Crystal record: KLaBiTaO6 (P4mm)

This crystal was derived from KLaAlTaO6 (P4mm) by replacing Al by Bi.

How was it computed?
Structure relaxed by PBEsol in a DFT program. Also run on that structure: the hybrid HSE06. Relaxed separately: the machine-learned potential MACE-MPA-0.

Computing times, on virtual CPUs of a shared Intel Xeon (Granite Rapids) server
Method | k-points | One run
PBEsol | 8×8×4 | 84 s on 1 CPU
r2SCAN+rVV10 | 8×8×4 | 70 s on 1 CPU
HSE06 | 4×4×2 | 3.2 min on 1 CPU
MACE-MPA-0 | n/a | under 1 s on 1 CPU
One run is the wall time to compute the 10-atom cell from scratch, at fixed geometry with those k-points, plus any analysis of its bands, orbitals and charges, which differs between methods.

An atom moved by 0.8 Å as the cell relaxed, so its bonds may not be those that it was built with. The cell's proportions changed by 24% as it relaxed. A machine-learned potential finds that this structure, once disturbed, distorts and gains at least 16 meV per atom. Spin-orbit coupling is left out of the properties listed below, though the crystal holds Bi.

Where are the atoms?
The crystal is tetragonal (P4mm). Its primitive cell in POSCAR format:
KLaBiTaO6
1.0
3.9958 0 0
0 3.9958 0
0 0 9.8006
O Bi K La Ta
6 1 1 1 1
Direct
0 0.5 0.9617
0 0 0.171
0.5 0 0.9617
0 0.5 0.5987
0.5 0 0.5987
0 0 0.7742
0 0 0.5113
0.5 0.5 0.1887
0.5 0.5 0.7543
0 0 0.9795

K has 8 O at 2.83 to 2.99 Å; Ta has 6 O at 1.88 to 2.01 Å; Bi has 5 O at 2.17 to 2.58 Å.

What does the calculation predict?
Property | Method and value
Band gap (eV) | PBEsol gives 1.55, HSE06 gives 2.93
Formation energy (eV/atom) | PBEsol gives −2.493
Volume per atom (Å³) | PBEsol gives 15.65, MACE-MPA-0 gives 16.27
Harmonic-mean electron mass (m_e) | PBEsol gives 0.452
Harmonic-mean hole mass (m_e) | PBEsol gives 0.78

In PBEsol the gap is direct; the valence edge is mainly O p; the conduction edge is mainly Ta d.

What is known of its stability?
At 0 K, MACE-MPA-0 finds it unstable, with imaginary vibration at the zone centre (down to 69i cm⁻¹).